Magnetic moments of Mg3Nd3Y7Cr (P63/mmc)

The starting structure is that of Y10RuCd3 (P63/mmc), with the Y on one of its sites replaced by Nd, Ru replaced by Cr, and Cd replaced by Mg.

Method
VASP relaxed the atoms and the lattice in PBE, with PBE PAW potentials (Mg, Cr_pv, Y_sv, Nd_3), a 520 eV cutoff, Gaussian smearing of 0.1 eV and 3×3×3 k-points along the computed cell's own vectors. The spins are collinear and spin–orbit coupling is left out, so no moment has an orbital part. An atom's moment is the part within a sphere round it, so the atoms' moments needn't add up to the cell's. In a test, such moments on V to Ni lay typically 0.2 to 0.4 μB from measured ordered moments. In a test, a search of spin orders like the one below ended with antiparallel spins for three in four known antiferromagnets, and with parallel ones for seven in eight ferromagnets.

Computing times, on virtual CPUs of a shared server
Method | k-points | Work | Runs | Total CPU time
PBE (VASP) | 3×3×3 | 1 cell of 28 atoms, relaxed | 4 | 6.1 h
A total includes any relaxation, mostly from another method's geometry, and further runs for band edges, spin states, other properties or references, whose cells and meshes can differ.

The 4f electrons of Nd are frozen in the core, as in Nd³⁺, so no computed moment includes theirs. By Hund's rules the free ion has 3.27 μB, from spin and orbit together, and a crystal's field can lower that. The PBE formation energy is against the pure elements, each relaxed by the same method, and has no fitted corrections. In a test on known compounds, such values lay typically 0.05 eV per atom from measured enthalpies, and over 0.18 in one case of ten.

Structure
The crystal is hexagonal (P63/mmc). Its 28-atom cell in JSON:
{"lattice_angstrom": [[9.7512, 0.0, 0.0], [-4.8756, 8.4447, 0.0], [0.0, 0.0, 10.2441]], "species": ["Mg", "Mg", "Mg", "Mg", "Mg", "Mg", "Cr", "Cr", "Y", "Y", "Y", "Y", "Y", "Y", "Y", "Y", "Y", "Y", "Y", "Y", "Y", "Y", "Nd", "Nd", "Nd", "Nd", "Nd", "Nd"], "fractional": [[0.1096, 0.2191, 0.75], [0.7809, 0.8904, 0.75], [0.1096, 0.8904, 0.75], [0.8904, 0.7809, 0.25], [0.2191, 0.1096, 0.25], [0.8904, 0.1096, 0.25], [0.6667, 0.3333, 0.75], [0.3333, 0.6667, 0.25], [0.0, 0.0, 0.0], [0.0, 0.0, 0.5], [0.7907, 0.5814, 0.9424], [0.4186, 0.2093, 0.9424], [0.7907, 0.2093, 0.9424], [0.2093, 0.4186, 0.0576], [0.5814, 0.7907, 0.0576], [0.2093, 0.7907, 0.0576], [0.2093, 0.4186, 0.4424], [0.5814, 0.7907, 0.4424], [0.2093, 0.7907, 0.4424], [0.7907, 0.5814, 0.5576], [0.4186, 0.2093, 0.5576], [0.7907, 0.2093, 0.5576], [0.4599, 0.9199, 0.75], [0.0801, 0.5401, 0.75], [0.4599, 0.5401, 0.75], [0.5401, 0.0801, 0.25], [0.9199, 0.4599, 0.25], [0.5401, 0.4599, 0.25]]}

Spin moments in μB, without the 4f electrons of Nd, in the same order of atoms:
PBE: 0.00 0.00 0.00 0.00 0.00 0.00 2.65 2.65 0.06 0.06 −0.02 −0.02 −0.02 −0.02 −0.02 −0.02 −0.02 −0.02 −0.02 −0.02 −0.02 −0.02 −0.05 −0.05 −0.05 −0.05 −0.05 −0.05

Results
Property | Method and value
Net spin moment of the 28-atom cell, without the 4f electrons of Nd | PBE gives 4.97 μB
Formation energy | PBE gives 0.048 eV/atom
Volume | PBE gives 30.13 Å³ per atom

In PBE the state given has parallel spins, and no gap or one of under 0.1 eV. Its spins started with sizes of 3 μB on Cr. The crystal was first relaxed from a start with parallel spins, and one other pattern of signs was then tried at that geometry. The first state is the one given. The other had antiparallel spins that cancel, and lay 10 meV per atom of Cr above it. An order that wasn't tried may lie lower. The relaxation kept the symmetry of the atoms and their starting spins. Any distortions of under 0.02 Å were then averaged out.

As the formation energy is positive, the crystal is unstable against its elements in this method.